Relaxed structures: RbAgO2

In RbAgO2, a fraction x of the Rb atoms was replaced by K. Every composition used one cell of 8 atoms with 2 of these sites, and the atoms and the lattice relaxed.

RbAgO2 (Cmcm), relaxed in r2SCAN+D4 (our DFT code):
{"group": "Cmcm", "cell": {"a": 4.461, "b": 12.476, "c": 5.939}, "sites": [["Ag", "4c", 0, 0.4973, 0.75], ["O", "8f", 0, 0.3927, 0.0054], ["Rb", "4c", 0, 0.2045, 0.75]]}

RbAgO2 (Cmcm), relaxed in LDA (SIESTA):
{"group": "Cmcm", "cell": {"a": 4.301, "b": 12.187, "c": 5.917}, "sites": [["Ag", "4c", 0, 0.4964, 0.75], ["O", "8f", 0, 0.3906, 0.0069], ["Rb", "4c", 0, 0.2056, 0.75]]}

KRbAg2O4 (Amm2), relaxed in r2SCAN+D4 (our DFT code):
{"group": "Amm2", "cell": {"a": 5.928, "b": 4.262, "c": 12.34}, "sites": [["Ag", "2a", 0, 0, 0.5029], ["Ag", "2b", 0.5, 0, 0.4972], ["K", "2b", 0.5, 0, 0.2073], ["O", "4c", 0.2458, 0, 0.3913], ["O", "4c", 0.2571, 0, 0.6088], ["Rb", "2a", 0, 0, 0.7924]]}

KRbAg2O4 (Amm2), relaxed in LDA (SIESTA):
{"group": "Amm2", "cell": {"a": 5.903, "b": 4.098, "c": 12.092}, "sites": [["Ag", "2a", 0, 0, 0.5038], ["Ag", "2b", 0.5, 0, 0.4964], ["K", "2b", 0.5, 0, 0.2085], ["O", "4c", 0.2442, 0, 0.3896], ["O", "4c", 0.2587, 0, 0.6107], ["Rb", "2a", 0, 0, 0.7907]]}

KAgO2 (Cmcm), relaxed in r2SCAN+D4 (our DFT code):
{"group": "Cmcm", "cell": {"a": 4.051, "b": 12.149, "c": 5.91}, "sites": [["Ag", "4c", 0, 0.497, 0.75], ["K", "4c", 0, 0.2105, 0.75], ["O", "8f", 0, 0.3892, 0.0061]]}

KAgO2 (Cmcm), relaxed in LDA (SIESTA):
{"group": "Cmcm", "cell": {"a": 3.913, "b": 11.915, "c": 5.881}, "sites": [["Ag", "4c", 0, 0.4961, 0.75], ["K", "4c", 0, 0.2118, 0.75], ["O", "8f", 0, 0.3874, 0.0077]]}
